Ni9Hf7Ti2 (Cm)

Ni9Hf7Ti2 was derived from NiTi (P31m) by replacing 77.8% of the Ti by Hf in an ordered pattern.

We optimised the atoms and lattice with plane-wave r2SCAN in VASP, keeping the symmetry. For comparison we relaxed it with PBEsol (VASP) and the machine-learned potential MACE-MPA-0.

Computing times, on virtual CPUs of a shared Intel Xeon server
Method | k-points | One run
r2SCAN (VASP) | 5×5×6 | 7.6 min on 16 CPUs
PBEsol (VASP) | 5×5×6 | 3.7 min on 12 CPUs
OFR2 (VASP) | 5×5×6 | 6 min on 16 CPUs
MACE-MPA-0 | n/a | under 1 s on 1 CPU
One run is the wall time to compute the 18-atom cell from scratch, at fixed geometry with those k-points, plus any analysis of its bands, orbitals and charges, which differs between methods.

A machine-learned potential finds that this structure, once disturbed, distorts and gains at least 25 meV per atom. The properties listed below are for a state with no moment on Ni. The density of states is a broadened average over interpolated bands, and can be 20% or more from the value at the Fermi level itself.

Property | Method and value
Formation energy (eV/atom) | r2SCAN gives −0.396, PBEsol gives −0.412, MACE-MPA-0 gives −0.407
Volume per atom (Å³) | r2SCAN gives 15.28, PBEsol gives 14.95, MACE-MPA-0 gives 15.70
Density of states within 0.4 eV of E_F (states/eV per atom) | r2SCAN gives 0.90, PBEsol gives 1.03

It has no band gap in r2SCAN, and the states at the Fermi level are mainly Ni d, Hf d and Ti d.

At 0 K, MACE-MPA-0 finds it unstable against strain.

The crystal is monoclinic (Cm). Its primitive cell in fractional coordinates:
a, b, c = 7.522, 7.791, 5.361 Å; α, β, γ = 89.33°, 91.4°, 118.86°
Hf 0.0129 0 0.9997
Hf 0.3206 0.6569 0.899
Hf 0.6637 0.3431 0.899
Hf 0.9902 0.6412 0.3061
Hf 0.6748 0 0.2583
Hf 0.349 0.3588 0.3061
Hf 0.326 0 0.5859
Ti 0.9928 0.3114 0.6087
Ti 0.6814 0.6886 0.6087
Ni 0.9844 0 0.5175
Ni 0.3662 0.6961 0.3921
Ni 0.6701 0.3039 0.3921
Ni 0.9893 0.692 0.8171
Ni 0.6742 0 0.7657
Ni 0.2973 0.308 0.8171
Ni 0.9949 0.3385 0.086
Ni 0.3557 0 0.0789
Ni 0.6565 0.6615 0.086